Relaxed structures: TiPtSi2

The outermost plane of Si on both faces of a (010) film of TiPtSi2 was replaced by Al or Ge. The film has 16 atoms in its cell. They relaxed, at the in-plane lattice that an earlier step gave it.

A (010) film of TiPtSi2, about 9 Å thick (on the ordered crystal's own axes), relaxed in PBE:
16
Lattice="6.6626 0 0 0 3.8418 0 0 0 21.5391" pbc="T T F"
Si 3.084 0 6.36
Pt 1.542 1.921 6.937
Si 3.72 1.921 7.837
Ti 5.335 0 7.871
Si 0.191 1.921 8.872
Ti 2.054 0 8.998
Pt 4.411 1.921 10.162
Si 6.313 0 10.301
Si 2.981 0 11.238
Pt 1.08 1.921 11.377
Ti 5.385 0 12.541
Si 3.523 1.921 12.667
Ti 2.004 0 13.668
Si 0.389 1.921 13.702
Pt 4.874 1.921 14.602
Si 6.416 0 15.179

A (010) film of TiPtSi2, about 9 Å thick (on the ordered crystal's own axes), with Al for the outermost Si, relaxed in PBE:
16
Lattice="6.6626 0 0 0 3.8418 0 0 0 21.8184" pbc="T T F"
Al 3.014 0 6.296
Pt 1.509 1.921 7.061
Si 3.745 1.921 7.927
Ti 5.375 0 8.072
Si 0.219 1.921 9.039
Ti 2.138 0 9.072
Pt 4.384 1.921 10.339
Si 6.267 0 10.442
Si 2.936 0 11.376
Pt 1.053 1.921 11.479
Ti 5.469 0 12.746
Si 3.55 1.921 12.779
Ti 2.043 0 13.746
Si 0.414 1.921 13.892
Pt 4.841 1.921 14.758
Al 6.345 0 15.522

A (010) film of TiPtSi2, about 9 Å thick (on the ordered crystal's own axes), with Ge for the outermost Si, relaxed in PBE:
16
Lattice="6.6626 0 0 0 3.8418 0 0 0 21.8184" pbc="T T F"
Ge 3.134 0 6.276
Pt 1.482 1.921 7.134
Ti 5.355 0 8.037
Si 3.705 1.921 7.963
Ti 2.084 0 9.103
Si 0.173 1.921 9.061
Pt 4.408 1.921 10.31
Si 6.309 0 10.461
Si 2.978 0 11.358
Pt 1.077 1.921 11.508
Ti 5.416 0 12.716
Si 3.505 1.921 12.757
Ti 2.023 0 13.781
Si 0.374 1.921 13.856
Pt 4.813 1.921 14.685
Ge 6.465 0 15.543
